Relaxed structures: Ni5In

Films of Ni5In with (100) faces were cut to different thicknesses. Each has the bulk's composition, and bare surfaces. The in-plane lattice was held at the bulk's, and all atoms relaxed.

Ni5In (Cmmm), spin-polarized, relaxed in PBEsol:
{"group": "Cmmm", "cell": {"a": 3.637, "b": 10.738, "c": 3.611}, "sites": [["In", "2c", 0, 0.5, 0.5], ["Ni", "2a", 0, 0, 0], ["Ni", "4i", 0, 0.3242, 0], ["Ni", "4j", 0, 0.1741, 0.5]]}

The (100) surface of Ni5In (Cmmm), 3.6 Å film, spin-polarized, relaxed in PBEsol:
12
Lattice="10.7379 0 0 0 3.6112 0 0 0 14.8177" pbc="T T F"
In 0 1.806 5.9
Ni 1.964 0 6.495
Ni 8.774 0 6.495
Ni 3.701 1.806 6.822
Ni 7.037 1.806 6.822
Ni 5.369 0 6.933
Ni 0 0 7.884
Ni 1.668 1.806 7.996
Ni 9.07 1.806 7.996
Ni 3.405 0 8.322
Ni 7.333 0 8.322
In 5.369 1.806 8.918

The (100) surface of Ni5In (Cmmm), 3.6 Å film, spin-polarized, relaxed in r2SCAN (doubtful):
12
Lattice="10.816 0 0 0 3.6252 0 0 0 14.8177" pbc="T T F"
In 0 1.813 5.835
Ni 2.015 0 6.488
Ni 8.801 0 6.488
Ni 3.751 1.813 6.868
Ni 7.065 1.813 6.868
Ni 5.408 0 6.967
Ni 0 0 7.851
Ni 1.657 1.813 7.95
Ni 9.159 1.813 7.95
Ni 3.393 0 8.33
Ni 7.423 0 8.33
In 5.408 1.813 8.983

The (100) surface of Ni5In (Cmmm), 5.5 Å film, spin-polarized, relaxed in PBEsol:
18
Lattice="10.7379 0 0 0 3.6112 0 0 0 16.6355" pbc="T T F"
In 0 1.806 6.234
Ni 5.369 0 6.516
Ni 3.473 1.806 6.605
Ni 7.265 1.806 6.605
Ni 1.845 0 6.685
Ni 8.893 0 6.685
Ni 0 0 8.318
Ni 3.521 0 8.318
Ni 7.217 0 8.318
Ni 1.774 1.806 8.318
In 5.369 1.806 8.318
Ni 8.964 1.806 8.318
Ni 1.845 0 9.951
Ni 8.893 0 9.951
Ni 3.473 1.806 10.031
Ni 7.265 1.806 10.031
Ni 5.369 0 10.119
In 0 1.806 10.401

The (100) surface of Ni5In (Cmmm), 5.5 Å film, spin-polarized, relaxed in r2SCAN (doubtful):
18
Lattice="10.816 0 0 0 3.6252 0 0 0 16.6355" pbc="T T F"
In 0 1.813 6.233
Ni 5.408 0 6.527
Ni 3.481 1.813 6.575
Ni 7.335 1.813 6.575
Ni 1.857 0 6.687
Ni 8.959 0 6.687
Ni 0 0 8.318
Ni 3.539 0 8.318
Ni 7.277 0 8.318
Ni 1.831 1.813 8.318
In 5.408 1.813 8.318
Ni 8.985 1.813 8.318
Ni 1.857 0 9.949
Ni 8.959 0 9.949
Ni 5.408 0 10.109
Ni 3.481 1.813 10.061
Ni 7.335 1.813 10.061
In 0 1.813 10.403

The (100) surface of Ni5In (Cmmm), 7.3 Å film, spin-polarized, relaxed in PBEsol:
24
Lattice="10.7379 0 0 0 3.6112 0 0 0 18.4532" pbc="T T F"
In 0 1.806 6.207
Ni 1.908 0 6.647
Ni 5.369 0 6.572
Ni 8.83 0 6.647
Ni 3.556 1.806 6.618
Ni 7.182 1.806 6.618
Ni 0 0 8.194
Ni 1.858 1.806 8.262
Ni 8.88 1.806 8.262
Ni 3.517 0 8.359
Ni 7.221 0 8.359
In 5.369 1.806 8.404
In 0 1.806 10.049
Ni 1.852 0 10.094
Ni 8.886 0 10.094
Ni 3.511 1.806 10.191
Ni 7.227 1.806 10.191
Ni 5.369 0 10.259
Ni 3.461 0 11.806
Ni 7.277 0 11.806
Ni 1.813 1.806 11.836
Ni 8.925 1.806 11.836
Ni 0 0 11.881
In 5.369 1.806 12.246

The (100) surface of Ni5In (Cmmm), 7.3 Å film, spin-polarized, relaxed in r2SCAN (doubtful):
24
Lattice="10.816 0 0 0 3.6252 0 0 0 18.4532" pbc="T T F"
In 0 1.813 6.189
Ni 1.938 0 6.635
Ni 5.408 0 6.58
Ni 8.878 0 6.635
Ni 3.582 1.813 6.601
Ni 7.234 1.813 6.601
Ni 0 0 8.172
Ni 1.892 1.813 8.24
Ni 8.924 1.813 8.24
Ni 3.544 0 8.365
Ni 7.272 0 8.365
In 5.408 1.813 8.42
In 0 1.813 10.033
Ni 1.864 0 10.088
Ni 8.952 0 10.088
Ni 3.516 1.813 10.214
Ni 7.3 1.813 10.214
Ni 5.408 0 10.281
Ni 3.47 0 11.818
Ni 7.346 0 11.818
Ni 0 0 11.873
Ni 1.826 1.813 11.853
Ni 8.99 1.813 11.853
In 5.408 1.813 12.264
